Relaxed structures: TaCo2

In TaCo2, one Ta atom in 12 was replaced by Sc, Mn or Mo. All runs used one cell of 36 atoms, in which the atoms and the lattice relaxed.

TaCo2 (P63/mmc), spin-polarized, relaxed in r2SCAN+rVV10:
{"group": "P6_3/mmc", "cell": {"a": 4.768, "c": 7.739}, "sites": [["Co", "2a", 0, 0, 0], ["Co", "6h", 0.1703, 0.3405, 0.25], ["Ta", "4f", "1/3", "2/3", 0.5586]]}

Sc substituting for Ta in TaCo2 (P63/mmc), 1 in 12, spin-polarized, relaxed in r2SCAN:
{"group": "P31m", "cell": {"a": 8.294, "c": 7.79}, "sites": [["Co", "3c", 0, 0.4958, 0.2494], ["Co", "3c", 0, 0.6648, 0.0039], ["Co", "3c", 0, 0.6669, 0.5033], ["Co", "3c", 0, 0.8365, 0.7509], ["Co", "6d", 0.1642, 0.3342, 0.2495], ["Co", "6d", 0.1703, 0.6671, 0.7499], ["Sc", "1a", 0, 0, 0.0629], ["Ta", "1a", 0, 0, 0.4473], ["Ta", "2b", "1/3", "2/3", 0.058], ["Ta", "2b", "1/3", "2/3", 0.4401], ["Ta", "3c", 0, 0.3348, 0.5561], ["Ta", "3c", 0, 0.3368, 0.9353]]}

Sc substituting for Ta in TaCo2 (P63/mmc), 1 in 12, spin-polarized, relaxed in PBEsol:
{"group": "P31m", "cell": {"a": 8.156, "c": 7.663}, "sites": [["Co", "3c", 0, 0.1656, 0.2523], ["Co", "3c", 0, 0.3334, 0.4998], ["Co", "3c", 0, 0.3369, 0.9995], ["Co", "3c", 0, 0.5017, 0.7495], ["Co", "6d", 0.1664, 0.8302, 0.7484], ["Co", "6d", 0.1678, 0.5018, 0.2501], ["Sc", "1a", 0, 0, 0.9351], ["Ta", "1a", 0, 0, 0.5641], ["Ta", "2b", "1/3", "2/3", 0.5661], ["Ta", "2b", "1/3", "2/3", 0.9363], ["Ta", "3c", 0, 0.6656, 0.0663], ["Ta", "3c", 0, 0.6659, 0.4343]]}

Sc substituting for Ta in TaCo2 (P63/mmc), 1 in 12, spin-polarized, relaxed in r2SCAN+rVV10:
{"group": "P31m", "cell": {"a": 8.264, "c": 7.768}, "sites": [["Co", "3c", 0, 0.1635, 0.2493], ["Co", "3c", 0, 0.3333, 0.497], ["Co", "3c", 0, 0.3352, 0.9965], ["Co", "3c", 0, 0.5041, 0.7506], ["Co", "6d", 0.1641, 0.8299, 0.7504], ["Co", "6d", 0.1703, 0.5033, 0.25], ["Sc", "1a", 0, 0, 0.9371], ["Ta", "1a", 0, 0, 0.5537], ["Ta", "2b", "1/3", "2/3", 0.5599], ["Ta", "2b", "1/3", "2/3", 0.9414], ["Ta", "3c", 0, 0.6633, 0.0646], ["Ta", "3c", 0, 0.6654, 0.4435]]}

Sc substituting for Ta in TaCo2 (P63/mmc), 1 in 12, spin-polarized, relaxed in HSE06 (doubtful):
{"group": "P31m", "cell": {"a": 8.408, "c": 7.963}, "sites": [["Co", "3c", 0, 0.1657, 0.2521], ["Co", "3c", 0, 0.3367, 0.5017], ["Co", "3c", 0, 0.3373, 0.9976], ["Co", "3c", 0, 0.5207, 0.7506], ["Co", "6d", 0.1644, 0.5045, 0.25], ["Co", "6d", 0.1647, 0.3378, 0.7485], ["Sc", "1a", 0, 0, 0.9451], ["Ta", "1a", 0, 0, 0.5541], ["Ta", "2b", "1/3", "2/3", 0.5542], ["Ta", "2b", "1/3", "2/3", 0.9413], ["Ta", "3c", 0, 0.6613, 0.062], ["Ta", "3c", 0, 0.6704, 0.4423]]}

Mn substituting for Ta in TaCo2 (P63/mmc), 1 in 12, spin-polarized, relaxed in r2SCAN:
{"group": "P31m", "cell": {"a": 8.255, "c": 7.78}, "sites": [["Co", "3c", 0, 0.4954, 0.25], ["Co", "3c", 0, 0.6655, 0.0035], ["Co", "3c", 0, 0.6675, 0.5039], ["Co", "3c", 0, 0.8376, 0.7509], ["Co", "6d", 0.1634, 0.332, 0.2487], ["Co", "6d", 0.1693, 0.6654, 0.7507], ["Mn", "1a", 0, 0, 0.0601], ["Ta", "1a", 0, 0, 0.4312], ["Ta", "2b", "1/3", "2/3", 0.0556], ["Ta", "2b", "1/3", "2/3", 0.438], ["Ta", "3c", 0, 0.3244, 0.9404], ["Ta", "3c", 0, 0.3343, 0.5595]]}

Mn substituting for Ta in TaCo2 (P63/mmc), 1 in 12, spin-polarized, relaxed in PBEsol:
{"group": "P31m", "cell": {"a": 8.135, "c": 7.621}, "sites": [["Co", "3c", 0, 0.1639, 0.2502], ["Co", "3c", 0, 0.3312, 0.4988], ["Co", "3c", 0, 0.3356, 0.9994], ["Co", "3c", 0, 0.5016, 0.7476], ["Co", "6d", 0.1651, 0.8305, 0.7504], ["Co", "6d", 0.1684, 0.5026, 0.2497], ["Mn", "1a", 0, 0, 0.9386], ["Ta", "1a", 0, 0, 0.5812], ["Ta", "2b", "1/3", "2/3", 0.5678], ["Ta", "2b", "1/3", "2/3", 0.9404], ["Ta", "3c", 0, 0.6664, 0.4322], ["Ta", "3c", 0, 0.68, 0.0594]]}

Mn substituting for Ta in TaCo2 (P63/mmc), 1 in 12, spin-polarized, relaxed in r2SCAN+rVV10:
{"group": "P31m", "cell": {"a": 8.227, "c": 7.754}, "sites": [["Co", "3c", 0, 0.4955, 0.75], ["Co", "3c", 0, 0.6657, 0.9966], ["Co", "3c", 0, 0.6673, 0.4961], ["Co", "3c", 0, 0.8376, 0.2493], ["Co", "6d", 0.1634, 0.332, 0.7512], ["Co", "6d", 0.1693, 0.6653, 0.2493], ["Mn", "1a", 0, 0, 0.9401], ["Ta", "1a", 0, 0, 0.5698], ["Ta", "2b", "1/3", "2/3", 0.5621], ["Ta", "2b", "1/3", "2/3", 0.9439], ["Ta", "3c", 0, 0.3243, 0.0596], ["Ta", "3c", 0, 0.334, 0.4401]]}

Mn substituting for Ta in TaCo2 (P63/mmc), 1 in 12, spin-polarized, relaxed in HSE06 (doubtful):
{"group": "P31m", "cell": {"a": 8.366, "c": 7.986}, "sites": [["Co", "3c", 0, 0.1661, 0.2471], ["Co", "3c", 0, 0.3308, 0.999], ["Co", "3c", 0, 0.3344, 0.5013], ["Co", "3c", 0, 0.4933, 0.751], ["Co", "6d", 0.1556, 0.8278, 0.7501], ["Co", "6d", 0.1694, 0.5047, 0.2505], ["Mn", "1a", 0, 0, 0.9304], ["Ta", "1a", 0, 0, 0.5546], ["Ta", "2b", "1/3", "2/3", 0.5648], ["Ta", "2b", "1/3", "2/3", 0.9428], ["Ta", "3c", 0, 0.6717, 0.4416], ["Ta", "3c", 0, 0.673, 0.0587]]}

Mo substituting for Ta in TaCo2 (P63/mmc), 1 in 12, spin-polarized, relaxed in r2SCAN:
{"group": "P31m", "cell": {"a": 8.274, "c": 7.774}, "sites": [["Co", "3c", 0, 0.4961, 0.75], ["Co", "3c", 0, 0.6644, 0.9965], ["Co", "3c", 0, 0.6667, 0.4963], ["Co", "3c", 0, 0.8372, 0.2514], ["Co", "6d", 0.1636, 0.3338, 0.75], ["Co", "6d", 0.1694, 0.6654, 0.2495], ["Mo", "1a", 0, 0, 0.94], ["Ta", "1a", 0, 0, 0.5678], ["Ta", "2b", "1/3", "2/3", 0.5613], ["Ta", "2b", "1/3", "2/3", 0.9458], ["Ta", "3c", 0, 0.323, 0.0578], ["Ta", "3c", 0, 0.3337, 0.4415]]}

Mo substituting for Ta in TaCo2 (P63/mmc), 1 in 12, spin-polarized, relaxed in PBEsol:
{"group": "P31m", "cell": {"a": 8.126, "c": 7.652}, "sites": [["Co", "3c", 0, 0.4989, 0.2492], ["Co", "3c", 0, 0.6664, 0.5], ["Co", "3c", 0, 0.6666, 0.9998], ["Co", "3c", 0, 0.8343, 0.7482], ["Co", "6d", 0.1662, 0.3344, 0.2502], ["Co", "6d", 0.1676, 0.666, 0.7506], ["Mo", "1a", 0, 0, 0.0677], ["Ta", "1a", 0, 0, 0.4261], ["Ta", "2b", "1/3", "2/3", 0.0639], ["Ta", "2b", "1/3", "2/3", 0.4337], ["Ta", "3c", 0, 0.3238, 0.9375], ["Ta", "3c", 0, 0.3336, 0.5674]]}

Mo substituting for Ta in TaCo2 (P63/mmc), 1 in 12, spin-polarized, relaxed in r2SCAN+rVV10:
{"group": "P31m", "cell": {"a": 8.245, "c": 7.749}, "sites": [["Co", "3c", 0, 0.4961, 0.2501], ["Co", "3c", 0, 0.6645, 0.0026], ["Co", "3c", 0, 0.6665, 0.5029], ["Co", "3c", 0, 0.837, 0.7484], ["Co", "6d", 0.1636, 0.3339, 0.2501], ["Co", "6d", 0.1694, 0.6653, 0.7505], ["Mo", "1a", 0, 0, 0.0598], ["Ta", "1a", 0, 0, 0.4315], ["Ta", "2b", "1/3", "2/3", 0.0553], ["Ta", "2b", "1/3", "2/3", 0.439], ["Ta", "3c", 0, 0.3233, 0.9423], ["Ta", "3c", 0, 0.3334, 0.5593]]}

Mo substituting for Ta in TaCo2 (P63/mmc), 1 in 12, spin-polarized, relaxed in HSE06 (doubtful):
{"group": "P31m", "cell": {"a": 8.364, "c": 7.957}, "sites": [["Co", "3c", 0, 0.1633, 0.2515], ["Co", "3c", 0, 0.334, 0.5022], ["Co", "3c", 0, 0.3359, 0.9977], ["Co", "3c", 0, 0.4924, 0.7495], ["Co", "6d", 0.1555, 0.8255, 0.7502], ["Co", "6d", 0.1697, 0.4984, 0.2499], ["Mo", "1a", 0, 0, 0.947], ["Ta", "1a", 0, 0, 0.5688], ["Ta", "2b", "1/3", "2/3", 0.5569], ["Ta", "2b", "1/3", "2/3", 0.9467], ["Ta", "3c", 0, 0.6662, 0.4369], ["Ta", "3c", 0, 0.6756, 0.0542]]}
